Relaxed structures: C6H18B3Cl6N3Si3

In C6H18B3Cl6N3Si3, every Si atom was replaced by Ge or Pb. Each began in the structure of C6H18B3Cl6N3Si3, and the atoms and the lattice relaxed within its symmetry.

C6H18B3Cl6N3Si3 (R3c), relaxed in r2SCAN+D3(BJ) (our DFT code):
{"group": "R3c", "cell": {"a": 16.795, "c": 12.188}, "sites": [["B", "18b", 0.0057, 0.0894, 0.1948], ["C", "18b", 0.0119, 0.1861, 0.202], ["C", "18b", 0.19, 0.4433, 0.0993], ["Cl", "18b", 0.0312, 0.3532, 0.3522], ["Cl", "18b", 0.094, 0.5299, 0.5817], ["H", "18b", 0.0728, 0.2391, 0.1596], ["H", "18b", 0.1481, 0.0094, 0.6965], ["H", "18b", 0.1484, 0.4336, 0.8319], ["H", "18b", 0.158, 0.0785, 0.4428], ["H", "18b", 0.1603, 0.4183, 0.1802], ["H", "18b", 0.1878, 0.3944, 0.5619], ["N", "18b", 0.0862, 0.0055, 0.6941], ["Si", "18b", 0.017, 0.2228, 0.3455]]}

C6H18B3Cl6N3Si3 (R3c), relaxed in rVV10 (our DFT code):
{"group": "R3c", "cell": {"a": 16.73, "c": 12.172}, "sites": [["B", "18b", 0.0063, 0.0905, 0.1925], ["C", "18b", 0.0131, 0.1883, 0.2008], ["C", "18b", 0.1892, 0.4412, 0.1008], ["Cl", "18b", 0.0339, 0.3576, 0.3543], ["Cl", "18b", 0.0942, 0.5283, 0.584], ["H", "18b", 0.0752, 0.2421, 0.1592], ["H", "18b", 0.145, 0.4315, 0.8301], ["H", "18b", 0.1502, 0.0103, 0.6941], ["H", "18b", 0.1593, 0.417, 0.1825], ["H", "18b", 0.1599, 0.079, 0.9433], ["H", "18b", 0.1862, 0.3907, 0.5632], ["N", "18b", 0.0873, 0.0061, 0.6916], ["Si", "18b", 0.0174, 0.2241, 0.3463]]}

C6H18B3Cl6N3Si3 (R3c), relaxed in HSE06+D3(BJ) (our DFT code):
{"group": "R3c", "cell": {"a": 16.778, "c": 12.27}, "sites": [["B", "18b", 0.0057, 0.0891, 0.1952], ["C", "18b", 0.0119, 0.1859, 0.2027], ["C", "18b", 0.1888, 0.4419, 0.0989], ["Cl", "18b", 0.0327, 0.3535, 0.3512], ["Cl", "18b", 0.0949, 0.5303, 0.5815], ["H", "18b", 0.0728, 0.2389, 0.1607], ["H", "18b", 0.148, 0.0093, 0.6967], ["H", "18b", 0.1485, 0.4336, 0.8332], ["H", "18b", 0.159, 0.4184, 0.1794], ["H", "18b", 0.1603, 0.0796, 0.9411], ["H", "18b", 0.188, 0.3912, 0.5624], ["N", "18b", 0.0861, 0.0055, 0.6942], ["Si", "18b", 0.0172, 0.2228, 0.3453]]}

C6H18B3Cl6N3Si3 (R3c), relaxed in LDA (CP2K):
{"group": "R3c", "cell": {"a": 16.33, "c": 11.894}, "sites": [["B", "18b", 0.0061, 0.0917, 0.1921], ["C", "18b", 0.0127, 0.1905, 0.1995], ["C", "18b", 0.1878, 0.4388, 0.1017], ["Cl", "18b", 0.0346, 0.3606, 0.3555], ["Cl", "18b", 0.0929, 0.5269, 0.5832], ["H", "18b", 0.076, 0.2457, 0.1563], ["H", "18b", 0.1431, 0.4272, 0.8284], ["H", "18b", 0.1532, 0.0101, 0.6944], ["H", "18b", 0.1576, 0.4157, 0.1862], ["H", "18b", 0.1616, 0.0774, 0.9433], ["H", "18b", 0.1835, 0.3853, 0.5644], ["N", "18b", 0.0886, 0.0059, 0.6916], ["Si", "18b", 0.0171, 0.2253, 0.3461]]}

C6H18B3Cl6N3Ge3 (R3c), relaxed in rVV10 (our DFT code):
{"group": "R3c", "cell": {"a": 16.759, "c": 12.432}, "sites": [["B", "18b", 0.007, 0.0906, 0.1892], ["C", "18b", 0.0146, 0.1885, 0.1945], ["C", "18b", 0.1909, 0.4367, 0.1068], ["Cl", "18b", 0.0366, 0.3661, 0.3532], ["Cl", "18b", 0.0931, 0.5254, 0.5868], ["Ge", "18b", 0.0135, 0.2229, 0.3448], ["H", "18b", 0.0789, 0.2434, 0.1596], ["H", "18b", 0.1423, 0.4322, 0.8234], ["H", "18b", 0.1505, 0.0114, 0.6905], ["H", "18b", 0.1562, 0.4117, 0.1843], ["H", "18b", 0.1638, 0.0789, 0.9506], ["H", "18b", 0.1802, 0.3869, 0.5699], ["N", "18b", 0.0875, 0.0068, 0.689]]}

C6H18B3Cl6N3Ge3 (R3c), relaxed in HSE06+D3(BJ) (our DFT code):
{"group": "R3c", "cell": {"a": 16.789, "c": 12.515}, "sites": [["B", "18b", 0.0069, 0.0896, 0.192], ["C", "18b", 0.0145, 0.1868, 0.1977], ["C", "18b", 0.1894, 0.4383, 0.1039], ["Cl", "18b", 0.0367, 0.3616, 0.3509], ["Cl", "18b", 0.0938, 0.5264, 0.584], ["Ge", "18b", 0.0152, 0.2221, 0.3442], ["H", "18b", 0.0776, 0.2406, 0.1614], ["H", "18b", 0.145, 0.4348, 0.8273], ["H", "18b", 0.1489, 0.0114, 0.6932], ["H", "18b", 0.1549, 0.4129, 0.1801], ["H", "18b", 0.1634, 0.0805, 0.9488], ["H", "18b", 0.1838, 0.3889, 0.5675], ["N", "18b", 0.0867, 0.0067, 0.6916]]}

C6H18B3Cl6N3Ge3 (R3c), relaxed in LDA (CP2K):
{"group": "R3c", "cell": {"a": 16.36, "c": 12.095}, "sites": [["B", "18b", 0.0063, 0.0915, 0.1886], ["C", "18b", 0.0133, 0.1903, 0.1949], ["C", "18b", 0.1884, 0.4354, 0.107], ["Cl", "18b", 0.0368, 0.3672, 0.3539], ["Cl", "18b", 0.0919, 0.5242, 0.5852], ["Ge", "18b", 0.014, 0.2239, 0.345], ["H", "18b", 0.0782, 0.2463, 0.1565], ["H", "18b", 0.1412, 0.4276, 0.8235], ["H", "18b", 0.1532, 0.0104, 0.6906], ["H", "18b", 0.1536, 0.4113, 0.1877], ["H", "18b", 0.1646, 0.0781, 0.9509], ["H", "18b", 0.1795, 0.3826, 0.5703], ["N", "18b", 0.0886, 0.0061, 0.6884]]}

C6H18B3Cl6N3Pb3 (R3c), relaxed in rVV10 (our DFT code) (doubtful: two programs disagree under rVV10):
{"group": "R3c", "cell": {"a": 16.804, "c": 13.398}, "sites": [["B", "18b", 0.0117, 0.0923, 0.175], ["C", "18b", 0.0249, 0.1919, 0.1755], ["C", "18b", 0.1952, 0.4343, 0.1287], ["Cl", "18b", 0.0074, 0.2875, 0.6876], ["Cl", "18b", 0.0829, 0.515, 0.5893], ["H", "18b", 0.0854, 0.5133, 0.8276], ["H", "18b", 0.1306, 0.4381, 0.8022], ["H", "18b", 0.1476, 0.4102, 0.1918], ["H", "18b", 0.1533, 0.0184, 0.6763], ["H", "18b", 0.1627, 0.0805, 0.9729], ["H", "18b", 0.1692, 0.3868, 0.6039], ["N", "18b", 0.0893, 0.0112, 0.6761], ["Pb", "18b", 0.1156, 0.4482, 0.0024]]}

C6H18B3Cl6N3Pb3 (R3c), relaxed in HSE06+D3(BJ) (our DFT code):
{"group": "R3c", "cell": {"a": 16.759, "c": 13.343}, "sites": [["B", "18b", 0.0102, 0.091, 0.1773], ["C", "18b", 0.0219, 0.1899, 0.1807], ["C", "18b", 0.1922, 0.4312, 0.1248], ["Cl", "18b", 0.0026, 0.2885, 0.6844], ["Cl", "18b", 0.0888, 0.5187, 0.5866], ["H", "18b", 0.0878, 0.5117, 0.8291], ["H", "18b", 0.1344, 0.4379, 0.8075], ["H", "18b", 0.1458, 0.4073, 0.1885], ["H", "18b", 0.1515, 0.0162, 0.6781], ["H", "18b", 0.1682, 0.0812, 0.9717], ["H", "18b", 0.1701, 0.3825, 0.599], ["N", "18b", 0.0883, 0.0099, 0.6777], ["Pb", "18b", 0.0011, 0.2158, 0.3373]]}

C6H18B3Cl6N3Pb3 (R3c), relaxed in LDA (CP2K):
{"group": "R3c", "cell": {"a": 16.509, "c": 12.841}, "sites": [["B", "18b", 0.0109, 0.0927, 0.1781], ["C", "18b", 0.0234, 0.1928, 0.1799], ["C", "18b", 0.1936, 0.4335, 0.1233], ["Cl", "18b", 0.0083, 0.2889, 0.6869], ["Cl", "18b", 0.0814, 0.5121, 0.5903], ["H", "18b", 0.0846, 0.5115, 0.8242], ["H", "18b", 0.1313, 0.4349, 0.805], ["H", "18b", 0.1509, 0.4108, 0.1943], ["H", "18b", 0.1551, 0.0173, 0.6798], ["H", "18b", 0.1646, 0.0768, 0.9672], ["H", "18b", 0.1703, 0.3823, 0.5942], ["N", "18b", 0.0898, 0.0106, 0.6791], ["Pb", "18b", 0.007, 0.2225, 0.3402]]}

C6H18B3Cl6N3Ge3 (R3c), held on the lattice of C6H18B3Cl6N3Si3, relaxed in r2SCAN+D3(BJ) (our DFT code):
{"group": "R3c", "cell": {"a": 16.802, "c": 12.156}, "sites": [["B", "18b", 0.0054, 0.0891, 0.1898], ["C", "18b", 0.0113, 0.1855, 0.1946], ["C", "18b", 0.192, 0.4369, 0.1068], ["Cl", "18b", 0.0335, 0.3606, 0.3529], ["Cl", "18b", 0.095, 0.5296, 0.5864], ["Ge", "18b", 0.0114, 0.2208, 0.3453], ["H", "18b", 0.074, 0.24, 0.1573], ["H", "18b", 0.1473, 0.4335, 0.8229], ["H", "18b", 0.1479, 0.0088, 0.6911], ["H", "18b", 0.1574, 0.409, 0.1847], ["H", "18b", 0.1638, 0.0795, 0.9538], ["H", "18b", 0.1797, 0.39, 0.5675], ["N", "18b", 0.0861, 0.0053, 0.6896]]}

C6H18B3Cl6N3Ge3 (R3c), held on the lattice of C6H18B3Cl6N3Si3, relaxed in rVV10 (our DFT code):
{"group": "R3c", "cell": {"a": 16.733, "c": 12.164}, "sites": [["B", "18b", 0.0059, 0.0902, 0.1874], ["C", "18b", 0.0125, 0.1877, 0.1923], ["C", "18b", 0.1917, 0.4358, 0.1091], ["Cl", "18b", 0.0364, 0.3663, 0.3548], ["Cl", "18b", 0.094, 0.5264, 0.5877], ["Ge", "18b", 0.012, 0.2225, 0.3457], ["H", "18b", 0.0763, 0.2429, 0.156], ["H", "18b", 0.1439, 0.4311, 0.8209], ["H", "18b", 0.15, 0.0097, 0.6889], ["H", "18b", 0.1571, 0.4098, 0.1882], ["H", "18b", 0.1642, 0.0784, 0.9537], ["H", "18b", 0.1784, 0.3868, 0.5705], ["N", "18b", 0.0872, 0.0058, 0.6873]]}

C6H18B3Cl6N3Ge3 (R3c), held on the lattice of C6H18B3Cl6N3Si3, relaxed in HSE06+D3(BJ) (our DFT code):
{"group": "R3c", "cell": {"a": 16.782, "c": 12.253}, "sites": [["B", "18b", 0.0055, 0.0889, 0.1901], ["C", "18b", 0.0116, 0.1855, 0.1957], ["C", "18b", 0.1908, 0.4361, 0.106], ["Cl", "18b", 0.0352, 0.3609, 0.3521], ["Cl", "18b", 0.0958, 0.5295, 0.5861], ["Ge", "18b", 0.0122, 0.2209, 0.3452], ["H", "18b", 0.0743, 0.2398, 0.1584], ["H", "18b", 0.1472, 0.4336, 0.8247], ["H", "18b", 0.1479, 0.009, 0.6914], ["H", "18b", 0.1562, 0.4095, 0.1835], ["H", "18b", 0.1653, 0.0795, 0.9521], ["H", "18b", 0.1804, 0.3878, 0.5676], ["N", "18b", 0.0861, 0.0054, 0.6897]]}

C6H18B3Cl6N3Ge3 (R3c), held on the lattice of C6H18B3Cl6N3Si3, relaxed in LDA (CP2K):
{"group": "R3c", "cell": {"a": 16.333, "c": 11.898}, "sites": [["B", "18b", 0.0057, 0.0913, 0.1872], ["C", "18b", 0.012, 0.1899, 0.1933], ["C", "18b", 0.1895, 0.4348, 0.1086], ["Cl", "18b", 0.0365, 0.3672, 0.3555], ["Cl", "18b", 0.0928, 0.5252, 0.5861], ["Ge", "18b", 0.0127, 0.2234, 0.3458], ["H", "18b", 0.0768, 0.2461, 0.1542], ["H", "18b", 0.142, 0.4268, 0.8214], ["H", "18b", 0.1529, 0.0093, 0.6894], ["H", "18b", 0.1552, 0.4105, 0.1908], ["H", "18b", 0.1649, 0.077, 0.9523], ["H", "18b", 0.1778, 0.3823, 0.5709], ["N", "18b", 0.0884, 0.0055, 0.687]]}
